Crystal record: YAgCuCd (F-43m)

YAgCuCd was modelled from YAgCuIn (F-43m) by replacing In by Pb, then replacing Pb by Cd.

We optimised the atoms and lattice with plane-wave r2SCAN in VASP, keeping the symmetry. We then ran the hybrid HSE06 (VASP) on the result. For comparison we relaxed it with PBEsol (VASP) and the machine-learned potential MACE-MPA-0.

Computing times, on virtual CPUs of a shared Intel Xeon server
Method | k-points | One run
r2SCAN (VASP) | 10×10×10 | not given
PBEsol (VASP) | 10×10×10 | not given
rSCAN (GPAW) | 10×10×10 | 2.8 min on 2 CPUs
HSE06 (VASP) | 8×8×8 | not given
MACE-MPA-0 | n/a | under 1 s on 1 CPU
One run is the wall time to compute the 4-atom cell from scratch, at fixed geometry with those k-points, plus any analysis of its bands, orbitals and charges, which differs between methods. HSE06 (VASP) takes its exact exchange from every second k-point along each axis.

A machine-learned potential finds that this structure, once disturbed, distorts and gains at least 13 meV per atom. Optical values are for the mean permittivity over polarisations, from direct transitions, broadened by 0.1 eV or more, and lack excitons, local fields and phonons. They have a k-mesh of their own (22×22×22), which can leave them a few per cent off. Free electrons have Gaussian fillings of 0.2 eV here, and an assumed damping of 0.1 eV. In tests on known metals, the reflectance of orange or red light was typically 5 points off, but up to 30 in coloured ones such as copper and gold. In tests on known crystals, the index and extinction at 193 nm were typically 0.1 off, and at times 0.6. The Fermi velocity is from interpolated bands, which at times puts it 10 to 20% too low. HSE06 tends to make a metal's bands too wide and its moments too large, so a GGA is often nearer to measurement. The density of states is a broadened average over interpolated bands, and can be 20% or more from the value at the Fermi level itself.

The crystal is cubic (F-43m). Its primitive cell in extended XYZ format, in Å:
4
Lattice="0 3.3938 3.3938 3.3938 0 3.3938 3.3938 3.3938 0" pbc="T T T"
Cu 5.091 5.091 5.091
Y 0 0 0
Ag 1.697 1.697 1.697
Cd 3.394 3.394 3.394

At 0 K, PBEsol finds no imaginary vibration at the zone centre, though MACE-MPA-0 finds a vibration that is very soft or unstable.

Property | r2SCAN | HSE06 | PBEsol | MACE-MPA-0
Formation energy (eV/atom) | −0.233 | n/a | −0.238 | −0.235
Volume per atom (Å³) | 19.54 | n/a | 18.93 | 20.45
Reflectance at 589 nm (%) | 68.8 | n/a | 63.8 | n/a
Refractive index at 589 nm | 1.04 | n/a | 1.07 | n/a
Extinction coefficient at 193 nm | 2.06 | n/a | 1.96 | n/a
Bulk modulus (GPa) | n/a | n/a | n/a | 68
Density of states at E_F (states/eV per atom) | 0.65 | 0.55 | 0.70 | n/a
Highest phonon at Γ (cm⁻¹) | n/a | n/a | 177 | 147
Mean Fermi velocity (10⁵ m/s) | 5.3 | 6.4 | 4.9 | n/a

It has no band gap in r2SCAN. It has none in HSE06 either.